Relaxed structures: AlBN2

In AlBN2, every Al atom was replaced by Sc, In or Sb. Each began in the structure of AlBN2, and the atoms and the lattice relaxed within its symmetry.

ScBN2 (Amm2), unstable to distortion according to a learned potential, relaxed in rVV10:
{"group": "Amm2", "cell": {"a": 5.716, "b": 2.846, "c": 17.05}, "sites": [["B", "2a", 0, 0, 0.6329], ["B", "2a", 0, 0, 0.9919], ["B", "2b", 0.5, 0, 0.235], ["N", "2a", 0, 0, 0.1737], ["N", "2a", 0, 0, 0.5395], ["N", "2a", 0, 0, 0.9028], ["N", "2b", 0.5, 0, 0.1549], ["N", "2b", 0.5, 0, 0.4675], ["N", "2b", 0.5, 0, 0.7769], ["Sc", "2a", 0, 0, 0.3139], ["Sc", "2b", 0.5, 0, 0.5805], ["Sc", "2b", 0.5, 0, 0.8972]]}

InBN2 (Amm2), unstable to distortion according to a learned potential, relaxed in rVV10:
{"group": "Amm2", "cell": {"a": 6.496, "b": 2.801, "c": 17.895}, "sites": [["B", "2a", 0, 0, 0.04], ["B", "2a", 0, 0, 0.4162], ["B", "2b", 0.5, 0, 0.7233], ["In", "2a", 0, 0, 0.7192], ["In", "2b", 0.5, 0, 0.072], ["In", "2b", 0.5, 0, 0.3817], ["N", "2a", 0, 0, 0.1198], ["N", "2a", 0, 0, 0.5002], ["N", "2a", 0, 0, 0.8823], ["N", "2b", 0.5, 0, 0.1865], ["N", "2b", 0.5, 0, 0.4912], ["N", "2b", 0.5, 0, 0.8009]]}

SbBN2 (Amm2), held on the lattice of AlBN2, relaxed in rVV10:
{"group": "Amm2", "cell": {"a": 6.569, "b": 2.789, "c": 15.012}, "sites": [["B", "2a", 0, 0, 0.3264], ["B", "2a", 0, 0, 0.9612], ["B", "2b", 0.5, 0, 0.7937], ["N", "2a", 0, 0, 0.0519], ["N", "2a", 0, 0, 0.42], ["N", "2a", 0, 0, 0.7891], ["N", "2b", 0.5, 0, 0.2758], ["N", "2b", 0.5, 0, 0.5748], ["N", "2b", 0.5, 0, 0.8801], ["Sb", "2a", 0, 0, 0.65], ["Sb", "2b", 0.5, 0, 0.1539], ["Sb", "2b", 0.5, 0, 0.4564]]}
